Relaxed structures: CrTe2

A uniaxial stress strained a sheet of CrTe2 in its plane, at right angles to a shortest lattice vector. Positive strain is tensile. The atoms and the rest of the lattice relaxed, so that the only stress is the imposed one.

A sheet of CrTe2, +1% uniaxial strain in its plane, at right angles to a shortest lattice vector, spin-polarized, relaxed in PBEsol (Quantum ESPRESSO):
3
Lattice="3.1759 -1.8063 0 0 3.6127 0 0 0 16.0974" pbc="T T F"
Te 1.068 1.806 6.4
Cr 0 0 8.049
Te 2.108 0 9.697

A sheet of CrTe2, +2% uniaxial strain in its plane, at right angles to a shortest lattice vector, spin-polarized, relaxed in PBEsol (Quantum ESPRESSO):
3
Lattice="3.2074 -1.796 0 0 3.592 0 0 0 16.0974" pbc="T T F"
Te 1.088 1.796 6.402
Cr 0 0 8.049
Te 2.119 0 9.695

A sheet of CrTe2, +4% uniaxial strain in its plane, at right angles to a shortest lattice vector, spin-polarized, relaxed in PBEsol (Quantum ESPRESSO):
3
Lattice="3.2703 -1.7758 0 0 3.5516 0 0 0 16.0974" pbc="T T F"
Te 1.127 1.776 6.407
Cr 0 0 8.049
Te 2.143 0 9.69

A sheet of CrTe2, +4% uniaxial strain in its plane, at right angles to a shortest lattice vector, other dimensions held, spin-polarized, relaxed in PBEsol (Quantum ESPRESSO):
3
Lattice="3.2703 -1.8155 0 0 3.631 0 0 0 16.0974" pbc="T T F"
Te 1.113 1.815 6.43
Cr 0 0 8.049
Te 2.157 0 9.668
